Relaxed structures: SrCu2Se2

In SrCu2Se2, every Sr atom was replaced by Mg, Ca or Ba. Each began in the structure of SrCu2Se2, and the atoms and the lattice relaxed within its symmetry.

SrCu2Se2 (P-3m1), relaxed in HSE06 (our DFT code):
{"group": "P-3m1", "cell": {"a": 4.198, "c": 7.026}, "sites": [["Cu", "2d", "1/3", "2/3", 0.3732], ["Se", "2d", "1/3", "2/3", 0.7318], ["Sr", "1a", 0, 0, 0]]}

SrCu2Se2 (P-3m1), relaxed in LDA (VASP):
{"group": "P-3m1", "cell": {"a": 4.07, "c": 6.873}, "sites": [["Cu", "2d", "1/3", "2/3", 0.3689], ["Se", "2d", "1/3", "2/3", 0.727], ["Sr", "1a", 0, 0, 0]]}

SrCu2Se2 (P-3m1), relaxed in GAM (VASP):
{"group": "P-3m1", "cell": {"a": 4.34, "c": 7.173}, "sites": [["Cu", "2d", "1/3", "2/3", 0.3879], ["Se", "2d", "1/3", "2/3", 0.7384], ["Sr", "1a", 0, 0, 0]]}

SrCu2Se2 (P-3m1), relaxed in HISS+SOC (our DFT code):
{"group": "P-3m1", "cell": {"a": 4.195, "c": 7.019}, "sites": [["Cu", "2d", "1/3", "2/3", 0.3731], ["Se", "2d", "1/3", "2/3", 0.7322], ["Sr", "1a", 0, 0, 0]]}

MgCu2Se2 (P-3m1), relaxed in PBEsol (our DFT code):
{"group": "P-3m1", "cell": {"a": 3.909, "c": 6.564}, "sites": [["Cu", "2d", "1/3", "2/3", 0.3995], ["Mg", "1a", 0, 0, 0], ["Se", "2d", "1/3", "2/3", 0.7668]]}

MgCu2Se2 (P-3m1), relaxed in r2SCAN (our DFT code):
{"group": "P-3m1", "cell": {"a": 3.936, "c": 6.625}, "sites": [["Cu", "2d", "1/3", "2/3", 0.4033], ["Mg", "1a", 0, 0, 0], ["Se", "2d", "1/3", "2/3", 0.769]]}

MgCu2Se2 (P-3m1), relaxed in LDA (VASP):
{"group": "P-3m1", "cell": {"a": 3.869, "c": 6.512}, "sites": [["Cu", "2d", "1/3", "2/3", 0.3999], ["Mg", "1a", 0, 0, 0], ["Se", "2d", "1/3", "2/3", 0.7671]]}

MgCu2Se2 (P-3m1), relaxed in GAM (VASP):
{"group": "P-3m1", "cell": {"a": 4.075, "c": 6.755}, "sites": [["Cu", "2d", "1/3", "2/3", 0.4069], ["Mg", "1a", 0, 0, 0], ["Se", "2d", "1/3", "2/3", 0.7745]]}

MgCu2Se2 (P-3m1), relaxed in HISS+SOC (our DFT code):
{"group": "P-3m1", "cell": {"a": 3.968, "c": 6.586}, "sites": [["Cu", "2d", "1/3", "2/3", 0.3953], ["Mg", "1a", 0, 0, 0], ["Se", "2d", "1/3", "2/3", 0.7689]]}

CaCu2Se2 (P-3m1), relaxed in PBEsol (our DFT code):
{"group": "P-3m1", "cell": {"a": 4.033, "c": 6.695}, "sites": [["Ca", "1a", 0, 0, 0], ["Cu", "2d", "1/3", "2/3", 0.3745], ["Se", "2d", "1/3", "2/3", 0.7423]]}

CaCu2Se2 (P-3m1), relaxed in LDA (VASP):
{"group": "P-3m1", "cell": {"a": 3.993, "c": 6.624}, "sites": [["Ca", "1a", 0, 0, 0], ["Cu", "2d", "1/3", "2/3", 0.3741], ["Se", "2d", "1/3", "2/3", 0.7426]]}

CaCu2Se2 (P-3m1), relaxed in GAM (VASP):
{"group": "P-3m1", "cell": {"a": 4.229, "c": 6.97}, "sites": [["Ca", "1a", 0, 0, 0], ["Cu", "2d", "1/3", "2/3", 0.3963], ["Se", "2d", "1/3", "2/3", 0.753]]}

CaCu2Se2 (P-3m1), relaxed in HISS+SOC (our DFT code):
{"group": "P-3m1", "cell": {"a": 4.113, "c": 6.796}, "sites": [["Ca", "1a", 0, 0, 0], ["Cu", "2d", "1/3", "2/3", 0.3766], ["Se", "2d", "1/3", "2/3", 0.7453]]}

BaCu2Se2 (P-3m1), relaxed in HSE06 (our DFT code):
{"group": "P-3m1", "cell": {"a": 4.273, "c": 7.316}, "sites": [["Ba", "1a", 0, 0, 0], ["Cu", "2d", "1/3", "2/3", 0.3738], ["Se", "2d", "1/3", "2/3", 0.7184]]}

BaCu2Se2 (P-3m1), relaxed in PBEsol (our DFT code):
{"group": "P-3m1", "cell": {"a": 4.165, "c": 7.242}, "sites": [["Ba", "1a", 0, 0, 0], ["Cu", "2d", "1/3", "2/3", 0.3701], ["Se", "2d", "1/3", "2/3", 0.7133]]}

BaCu2Se2 (P-3m1), relaxed in r2SCAN (our DFT code):
{"group": "P-3m1", "cell": {"a": 4.228, "c": 7.335}, "sites": [["Ba", "1a", 0, 0, 0], ["Cu", "2d", "1/3", "2/3", 0.371], ["Se", "2d", "1/3", "2/3", 0.7135]]}

BaCu2Se2 (P-3m1), relaxed in LDA (VASP):
{"group": "P-3m1", "cell": {"a": 4.123, "c": 7.185}, "sites": [["Ba", "1a", 0, 0, 0], ["Cu", "2d", "1/3", "2/3", 0.37], ["Se", "2d", "1/3", "2/3", 0.7127]]}

BaCu2Se2 (P-3m1), relaxed in GAM (VASP):
{"group": "P-3m1", "cell": {"a": 4.444, "c": 7.434}, "sites": [["Ba", "1a", 0, 0, 0], ["Cu", "2d", "1/3", "2/3", 0.3781], ["Se", "2d", "1/3", "2/3", 0.7227]]}

BaCu2Se2 (P-3m1), relaxed in HISS+SOC (our DFT code):
{"group": "P-3m1", "cell": {"a": 4.273, "c": 7.31}, "sites": [["Ba", "1a", 0, 0, 0], ["Cu", "2d", "1/3", "2/3", 0.374], ["Se", "2d", "1/3", "2/3", 0.7189]]}

BaCu2Se2 (P-3m1), held on the lattice of SrCu2Se2, relaxed in HSE06 (our DFT code):
{"group": "P-3m1", "cell": {"a": 4.198, "c": 7.027}, "sites": [["Ba", "1a", 0, 0, 0], ["Cu", "2d", "1/3", "2/3", 0.3689], ["Se", "2d", "1/3", "2/3", 0.7195]]}

BaCu2Se2 (P-3m1), held on the lattice of SrCu2Se2, relaxed in PBEsol (our DFT code):
{"group": "P-3m1", "cell": {"a": 4.109, "c": 6.935}, "sites": [["Ba", "1a", 0, 0, 0], ["Cu", "2d", "1/3", "2/3", 0.366], ["Se", "2d", "1/3", "2/3", 0.7158]]}

BaCu2Se2 (P-3m1), held on the lattice of SrCu2Se2, relaxed in r2SCAN (our DFT code):
{"group": "P-3m1", "cell": {"a": 4.161, "c": 7.019}, "sites": [["Ba", "1a", 0, 0, 0], ["Cu", "2d", "1/3", "2/3", 0.3666], ["Se", "2d", "1/3", "2/3", 0.7153]]}

BaCu2Se2 (P-3m1), held on the lattice of SrCu2Se2, relaxed in LDA (VASP):
{"group": "P-3m1", "cell": {"a": 4.069, "c": 6.873}, "sites": [["Ba", "1a", 0, 0, 0], ["Cu", "2d", "1/3", "2/3", 0.3654], ["Se", "2d", "1/3", "2/3", 0.7153]]}

BaCu2Se2 (P-3m1), held on the lattice of SrCu2Se2, relaxed in GAM (VASP):
{"group": "P-3m1", "cell": {"a": 4.34, "c": 7.172}, "sites": [["Ba", "1a", 0, 0, 0], ["Cu", "2d", "1/3", "2/3", 0.3734], ["Se", "2d", "1/3", "2/3", 0.7228]]}

BaCu2Se2 (P-3m1), held on the lattice of SrCu2Se2, relaxed in HISS+SOC (our DFT code):
{"group": "P-3m1", "cell": {"a": 4.196, "c": 7.017}, "sites": [["Ba", "1a", 0, 0, 0], ["Cu", "2d", "1/3", "2/3", 0.3687], ["Se", "2d", "1/3", "2/3", 0.7195]]}
